Relaxed structures: In2PAs

One point defect at a time was put into In2PAs: P vacancy (site 2 of 2); As-on-P antisite (site 2 of 2); In vacancy (site 2 of 4). The perfect cell has 32 atoms. Its lattice was held, and the atoms relaxed.

In2PAs (Cc), relaxed in r2SCAN:
{"group": "Cc", "cell": {"a": 14.712, "b": 8.495, "c": 7.355, "beta": 109.48}, "sites": [["As", "4a", 0.1243, 0.3728, 0.4995], ["As", "4a", 0.3762, 0.3736, 0.0019], ["In", "4a", 0.1866, 0.3705, 0.8802], ["In", "4a", 0.1884, 0.1206, 0.3708], ["In", "4a", 0.4348, 0.12, 0.8673], ["In", "4a", 0.4402, 0.37, 0.3819], ["P", "4a", 0.1256, 0.1227, 0.0012], ["P", "4a", 0.3739, 0.1235, 0.4973]]}

In2PAs (Cc), relaxed in PBEsol:
{"group": "Cc", "cell": {"a": 14.648, "b": 8.459, "c": 7.323, "beta": 109.48}, "sites": [["As", "4a", 0.1243, 0.3727, 0.4997], ["As", "4a", 0.3762, 0.3735, 0.0019], ["In", "4a", 0.1866, 0.3703, 0.8806], ["In", "4a", 0.1884, 0.1205, 0.3706], ["In", "4a", 0.4347, 0.1197, 0.8669], ["In", "4a", 0.4403, 0.3697, 0.3821], ["P", "4a", 0.1256, 0.1225, 0.0012], ["P", "4a", 0.3738, 0.1235, 0.4972]]}

A neutral P vacancy (site 2 of 2) in In2PAs (Cc), 32-atom cell, relaxed in r2SCAN:
31
Lattice="0 -8.4954 0 -4.9037 4.2477 -6.9337 9.8079 4.2477 -6.9341" pbc="T T T"
In 5.549 5.23 -12.87
P 1.833 -1.039 -10.328
As 5.414 1.179 -10.319
As 1.865 3.17 -10.315
P 5.433 5.154 -10.268
In 0.553 5.329 -9.605
In 4.362 -1.121 -9.548
In 0.501 1.052 -9.542
In 7.894 5.26 -9.537
In 4.146 3.186 -8.888
As 0.631 -3.185 -6.963
P 7.992 -3.138 -6.953
P 0.581 1.055 -6.982
As -3.116 3.167 -6.97
As 4.279 -1.076 -6.922
P -3.042 -1.044 -6.945
As 7.983 1.056 -6.947
In 3.119 1.272 -6.412
In 3.205 -3.406 -6.251
In -4.278 -3.109 -6.055
In -0.607 -1.028 -6.055
In -0.623 3.151 -6.129
In 6.749 -1.086 -6.018
In 7.125 3.256 -5.868
As 3.03 1.123 -3.679
P 3.045 -3.237 -3.609
As -0.65 -5.329 -3.475
P -0.628 -1.041 -3.49
In 1.839 -1.095 -2.752
In -1.864 -3.137 -2.679
In 1.845 -5.272 -2.596

A neutral P vacancy (site 2 of 2) in In2PAs (Cc), 32-atom cell, relaxed in PBEsol:
31
Lattice="0 -8.459 0 -4.8822 4.2295 -6.9034 9.7656 4.2295 -6.9042" pbc="T T T"
In 5.499 1.133 -12.934
In 5.519 5.207 -12.81
P 1.823 -1.034 -10.283
As 5.385 1.178 -10.272
As 1.873 3.154 -10.271
P 5.406 5.127 -10.219
In 0.557 5.304 -9.565
In 4.337 -1.117 -9.508
In 0.504 1.048 -9.499
In 7.859 5.239 -9.496
In 4.146 3.177 -8.843
P 0.587 1.054 -6.95
As 0.643 -3.174 -6.931
P 7.952 -3.122 -6.927
As 4.241 -1.072 -6.883
P -3.024 -1.04 -6.908
As 7.943 1.058 -6.921
As -3.106 3.151 -6.942
In 3.112 1.293 -6.38
In 3.208 -3.424 -6.218
In -0.62 3.138 -6.106
In 6.715 -1.08 -6.004
In -0.595 -1.022 -6.026
In 7.042 3.249 -5.859
As 3.018 1.118 -3.665
P 3.037 -3.227 -3.594
As -0.642 -5.308 -3.462
P -0.624 -1.035 -3.474
In -1.855 -3.124 -2.672
In 1.834 -1.095 -2.744
In 1.842 -5.248 -2.575

A neutral As-on-P antisite (site 2 of 2) in In2PAs (Cc), 32-atom cell, relaxed in r2SCAN:
32
Lattice="0 -8.4954 0 -4.9037 4.2477 -6.9337 9.8079 4.2477 -6.9341" pbc="T T T"
In 5.547 5.268 -12.956
P 1.841 -1.042 -10.396
As 5.512 1.064 -10.427
As 1.837 3.167 -10.407
P 5.535 5.307 -10.396
In 4.271 -1.106 -9.577
In 0.639 5.349 -9.57
In 0.589 1.024 -9.504
In 4.315 3.229 -9.544
In 7.947 5.27 -9.506
As 0.607 -3.162 -6.931
P 7.976 -3.195 -6.944
As 4.279 -1.076 -6.947
P -3.057 -1.049 -6.92
P 0.589 1.035 -6.941
As 7.99 1.072 -6.932
As -3.074 3.175 -6.943
As 4.304 3.196 -6.918
In -4.304 -3.142 -6.122
In 6.765 -1.1 -6.105
In 3.011 1.063 -6.096
In -0.586 3.148 -6.099
In 3.057 -3.19 -5.991
In -0.651 -1.027 -6.037
In 6.779 3.225 -6.019
As -0.606 -5.327 -3.462
P -0.619 -1.043 -3.475
As 3.048 1.069 -3.467
P 3.069 -3.191 -3.433
In -1.812 -3.145 -2.636
In 1.812 -1.103 -2.634
In 1.858 -5.267 -2.549

A neutral As-on-P antisite (site 2 of 2) in In2PAs (Cc), 32-atom cell, relaxed in PBEsol:
32
Lattice="0 -8.459 0 -4.8822 4.2295 -6.9034 9.7656 4.2295 -6.9042" pbc="T T T"
In 5.525 5.244 -12.897
P 1.833 -1.036 -10.35
As 5.487 1.059 -10.381
As 1.83 3.152 -10.363
P 5.512 5.284 -10.35
In 4.252 -1.104 -9.536
In 0.586 1.019 -9.461
In 4.298 3.218 -9.503
In 7.913 5.246 -9.464
In 0.638 5.327 -9.532
P 7.942 -3.182 -6.915
As 0.604 -3.147 -6.902
As 4.26 -1.072 -6.917
P -3.044 -1.044 -6.889
P 0.586 1.029 -6.911
As 7.956 1.068 -6.904
As -3.062 3.162 -6.912
As 4.287 3.182 -6.888
In -4.287 -3.126 -6.096
In 6.737 -1.097 -6.082
In 2.995 1.059 -6.07
In -0.582 3.133 -6.075
In 3.044 -3.178 -5.961
In -0.65 -1.021 -6.01
In 6.751 3.213 -5.991
P -0.616 -1.036 -3.46
As 3.034 1.065 -3.451
As -0.603 -5.306 -3.448
P 3.057 -3.178 -3.416
In -1.802 -3.13 -2.628
In 1.803 -1.101 -2.623
In 1.85 -5.242 -2.535

A neutral In vacancy (site 2 of 4) in In2PAs (Cc), 32-atom cell, relaxed in r2SCAN:
31
Lattice="0 -8.4954 0 -4.9037 4.2477 -6.9337 9.8079 4.2477 -6.9341" pbc="T T T"
In 5.438 1.118 -13.08
In 5.433 5.277 -12.967
P 1.856 -1.061 -10.526
As 5.52 1.07 -10.426
As 1.843 3.155 -10.408
P 5.535 5.289 -10.387
In 4.248 -1.111 -9.62
In 0.683 5.383 -9.61
In 0.63 0.96 -9.548
In 7.978 1.126 -9.446
In 4.334 3.218 -9.441
In 7.944 5.271 -9.437
P 7.916 -3.287 -6.895
As 0.634 -3.17 -6.939
As 4.287 -1.081 -6.944
P -3.074 -1.03 -6.917
P 0.606 1.037 -6.949
As -3.093 3.174 -6.941
P 4.412 3.163 -6.894
As 7.821 1.28 -6.81
In 3.072 1.138 -6.151
In 6.837 -1.101 -6.148
In -0.596 3.146 -6.099
In 3.154 -3.296 -6.045
In -0.645 -1.026 -6.03
P 3.086 -3.203 -3.464
P -0.625 -1.044 -3.462
As 3.063 1.062 -3.49
As -0.619 -5.307 -3.439
In 1.866 -5.271 -2.552
In 1.82 -1.113 -2.649

A neutral In vacancy (site 2 of 4) in In2PAs (Cc), 32-atom cell, relaxed in PBEsol:
31
Lattice="0 -8.459 0 -4.8822 4.2295 -6.9034 9.7656 4.2295 -6.9042" pbc="T T T"
In 5.393 1.116 -13.03
In 5.373 5.254 -12.913
P 1.849 -1.058 -10.586
As 5.494 1.061 -10.377
As 1.84 3.14 -10.373
P 5.506 5.264 -10.339
In 4.205 -1.112 -9.583
In 0.699 5.378 -9.582
In 0.64 0.934 -9.522
In 7.94 1.126 -9.367
In 4.314 3.202 -9.378
In 7.906 5.247 -9.375
As 0.646 -3.156 -6.916
As 4.281 -1.079 -6.915
P -3.077 -1.02 -6.883
P 0.612 1.028 -6.928
As -3.086 3.157 -6.905
P 7.842 -3.334 -6.835
P 4.486 3.138 -6.832
As 7.721 1.379 -6.732
In 6.847 -1.082 -6.147
In 3.071 1.146 -6.134
In -0.588 3.129 -6.074
In 3.164 -3.305 -6.024
In -0.647 -1.022 -6.004
P 3.077 -3.194 -3.452
As 3.055 1.055 -3.477
As -0.627 -5.281 -3.413
P -0.629 -1.042 -3.441
In 1.81 -1.113 -2.639
In 1.857 -5.25 -2.539
